Relaxed structures: Li2S

The crystal structure of Li2S was changed from Fm-3m to P63/mmc or Pnma. The composition was held, and the atoms and the lattice relaxed within each structure's symmetry.

Li2S (Fm-3m), relaxed in PBEsol+D3 (SIESTA):
{"group": "Fm-3m", "cell": {"a": 5.626}, "sites": [["Li", "8c", 0.25, 0.25, 0.25], ["S", "4a", 0, 0, 0]]}

Li2S (P63/mmc), relaxed in PBEsol (VASP) (doubtful):
{"group": "P6_3/mmc", "cell": {"a": 3.877, "c": 7.053}, "sites": [["Li", "4f", "1/3", "2/3", 0.5922], ["S", "2c", "1/3", "2/3", 0.25]]}

Li2S (P63/mmc), relaxed in PBEsol+D3(BJ) (GPAW):
{"group": "P6_3/mmc", "cell": {"a": 3.821, "c": 7.0}, "sites": [["Li", "4f", "1/3", "2/3", 0.5923], ["S", "2c", "1/3", "2/3", 0.25]]}

Li2S (P63/mmc), relaxed in r2SCAN (GPAW):
{"group": "P6_3/mmc", "cell": {"a": 3.925, "c": 7.095}, "sites": [["Li", "4f", "1/3", "2/3", 0.5922], ["S", "2c", "1/3", "2/3", 0.25]]}

Li2S (P63/mmc), relaxed in PBEsol+D3 (SIESTA):
{"group": "P6_3/mmc", "cell": {"a": 3.844, "c": 7.075}, "sites": [["Li", "4f", "1/3", "2/3", 0.5924], ["S", "2c", "1/3", "2/3", 0.25]]}

Li2S (Pnma), relaxed in PBEsol+D3(BJ) (GPAW):
{"group": "Pnma", "cell": {"a": 6.123, "b": 3.708, "c": 7.094}, "sites": [["Li", "4c", 0.0268, 0.75, 0.3279], ["Li", "4c", 0.1433, 0.75, 0.9303], ["S", "4c", 0.2456, 0.25, 0.1134]]}

Li2S (Pnma), relaxed in r2SCAN (GPAW):
{"group": "Pnma", "cell": {"a": 6.318, "b": 3.811, "c": 7.246}, "sites": [["Li", "4c", 0.0224, 0.75, 0.3344], ["Li", "4c", 0.1411, 0.75, 0.9283], ["S", "4c", 0.2445, 0.25, 0.1103]]}

Li2S (Pnma), relaxed in PBEsol+D3 (SIESTA):
{"group": "Pnma", "cell": {"a": 6.147, "b": 3.75, "c": 7.112}, "sites": [["Li", "4c", 0.0241, 0.75, 0.3276], ["Li", "4c", 0.1454, 0.75, 0.9294], ["S", "4c", 0.2455, 0.25, 0.1113]]}
